Trigonal Sn2Ge7C3 from first principles

Sn2Ge7C3 was modelled from Sn2Ge7Si3 (P3m1; itself made from Ge by substitution) by replacing Si by C.

Method
The geometry is from PBE (VASP, 520 eV cutoff) under symmetry constraints. Single-point runs followed with r2SCAN+rVV10 (VASP). Values from the machine-learned potential MACE-MPA-0 follow a separate relaxation.

Computing times, on virtual CPUs of a shared server
Method | k-points | One run
PBE (VASP) | 10×10×2 | 3.1 min on 4 CPUs
r2SCAN+rVV10 (VASP) | 10×10×2 | 11 min on 2 CPUs
MACE-MPA-0 | n/a | under 1 s on 1 CPU
One run is the wall time to compute the 12-atom cell from scratch, at fixed geometry with those k-points, plus any analysis of its bands, orbitals and charges, which differs between methods.

The density of states is a broadened average over interpolated bands, and can be 20% or more from the value at the Fermi level itself. The formation energy's elemental references include diamond-cubic C.

Structure
data_Sn2Ge7C3
_symmetry_space_group_name_H-M 'P3m1'
_symmetry_Int_Tables_number 156
_cell_length_a 3.754
_cell_length_b 3.754
_cell_length_c 19.39
_cell_angle_alpha 90
_cell_angle_beta 90
_cell_angle_gamma 120
loop_
_atom_site_label
_atom_site_fract_x
_atom_site_fract_y
_atom_site_fract_z
C1 0.3333 0.6667 0.6893
C2 0.3333 0.6667 0.1203
C3 0.3333 0.6667 0.0405
Ge1 0 0 0.0063
Ge2 0.3333 0.6667 0.7921
Ge3 0 0 0.6595
Ge4 0.3333 0.6667 0.4796
Ge5 0 0 0.5305
Ge6 0.3333 0.6667 0.3522
Ge7 0 0 0.3008
Sn1 0 0 0.8665
Sn2 0 0 0.1625

Properties
Property | PBE | MACE-MPA-0 | r2SCAN+rVV10
Formation energy (eV/atom) | 0.628 | 0.505 | n/a
Volume per atom (Å³) | 19.72 | 19.27 | n/a
Bulk modulus (GPa) | n/a | 55 | n/a
Density of states within 0.4 eV of E_F (states/eV per atom) | 0.28 | n/a | 0.24

It has no band gap in PBE.

Stability
At 0 K, MACE-MPA-0 finds it unstable, with imaginary vibration in a supercell of 48 atoms (down to 30i cm⁻¹). In PBE it is unstable against its elements.